Relaxed structures: VSnS2Se2

Biaxial strain was applied to VSnS2Se2 in the (100) plane. Positive strain is tensile. Indices refer to the conventional cell of the ordered crystal (Pm). The atoms and the rest of the lattice relaxed, so that the only stress is the imposed one.

VSnS2Se2 (Pm), spin-polarized, relaxed in rev-vdW-DF2 (VASP):
{"group": "Pm", "cell": {"a": 5.764, "b": 3.526, "c": 6.479, "beta": 91.19}, "sites": [["S", "1a", 0.761, 0, 0.6507], ["S", "1b", 0.2514, 0.5, 0.7931], ["Se", "1a", 0.2545, 0, 0.3645], ["Se", "1b", 0.733, 0.5, 0.1908], ["Sn", "1a", 0.034, 0, 0.9966], ["V", "1b", 0.9662, 0.5, 0.5043]]}

VSnS2Se2 (Pm), spin-polarized, relaxed in LDA (CP2K):
{"group": "Pm", "cell": {"a": 5.545, "b": 3.466, "c": 6.382, "beta": 90.85}, "sites": [["S", "1a", 0.7538, 0, 0.6493], ["S", "1b", 0.256, 0.5, 0.7937], ["Se", "1a", 0.2627, 0, 0.3585], ["Se", "1b", 0.7269, 0.5, 0.1948], ["Sn", "1a", 0.0257, 0, 0.9963], ["V", "1b", 0.9749, 0.5, 0.5074]]}

VSnS2Se2 (Pm), +1.5% biaxial strain in the (100) plane, spin-polarized, relaxed in rev-vdW-DF2 (VASP):
{"group": "Pm", "cell": {"a": 5.671, "b": 3.579, "c": 6.576, "beta": 90.97}, "sites": [["S", "1a", 0.7617, 0, 0.6486], ["S", "1b", 0.251, 0.5, 0.7934], ["Se", "1a", 0.2553, 0, 0.3629], ["Se", "1b", 0.732, 0.5, 0.1945], ["Sn", "1a", 0.034, 0, 0.9963], ["V", "1b", 0.966, 0.5, 0.5043]]}

VSnS2Se2 (Pm), +1.5% biaxial strain in the (100) plane, spin-polarized, relaxed in LDA (CP2K):
{"group": "Pm", "cell": {"a": 5.437, "b": 3.519, "c": 6.478, "beta": 90.62}, "sites": [["S", "1a", 0.7537, 0, 0.6474], ["S", "1b", 0.2562, 0.5, 0.7942], ["Se", "1a", 0.2642, 0, 0.3556], ["Se", "1b", 0.7254, 0.5, 0.1997], ["Sn", "1a", 0.0221, 0, 0.9949], ["V", "1b", 0.9785, 0.5, 0.5082]]}

VSnS2Se2 (Pm), +3% biaxial strain in the (100) plane, spin-polarized, relaxed in rev-vdW-DF2 (VASP):
{"group": "Pm", "cell": {"a": 5.568, "b": 3.632, "c": 6.673, "beta": 90.72}, "sites": [["S", "1a", 0.7621, 0, 0.6462], ["S", "1b", 0.2508, 0.5, 0.7939], ["Se", "1a", 0.2568, 0, 0.36], ["Se", "1b", 0.7305, 0.5, 0.1994], ["Sn", "1a", 0.0316, 0, 0.9954], ["V", "1b", 0.9682, 0.5, 0.5052]]}

VSnS2Se2 (Pm), +3% biaxial strain in the (100) plane, spin-polarized, relaxed in LDA (CP2K):
{"group": "Pm", "cell": {"a": 5.334, "b": 3.571, "c": 6.574, "beta": 90.44}, "sites": [["S", "1a", 0.7541, 0, 0.6452], ["S", "1b", 0.2562, 0.5, 0.7944], ["Se", "1a", 0.2652, 0, 0.3526], ["Se", "1b", 0.7242, 0.5, 0.2049], ["Sn", "1a", 0.0164, 0, 0.9931], ["V", "1b", 0.9839, 0.5, 0.5098]]}

VSnS2Se2 (Pm), +4.5% biaxial strain in the (100) plane, spin-polarized, relaxed in rev-vdW-DF2 (VASP):
{"group": "Pm", "cell": {"a": 5.466, "b": 3.684, "c": 6.771, "beta": 90.4}, "sites": [["S", "1a", 0.7627, 0, 0.6436], ["S", "1b", 0.2505, 0.5, 0.7941], ["Se", "1a", 0.2584, 0, 0.3566], ["Se", "1b", 0.7289, 0.5, 0.2049], ["Sn", "1a", 0.0276, 0, 0.9941], ["V", "1b", 0.972, 0.5, 0.5068]]}

VSnS2Se2 (Pm), +4.5% biaxial strain in the (100) plane, other dimensions held, spin-polarized, relaxed in rev-vdW-DF2 (VASP):
{"group": "Pm", "cell": {"a": 5.764, "b": 3.684, "c": 6.771, "beta": 91.24}, "sites": [["S", "1a", 0.7732, 0, 0.6417], ["S", "1b", 0.2393, 0.5, 0.7953], ["Se", "1a", 0.2472, 0, 0.3646], ["Se", "1b", 0.741, 0.5, 0.1976], ["Sn", "1a", 0.038, 0, 0.998], ["V", "1b", 0.9613, 0.5, 0.5028]]}
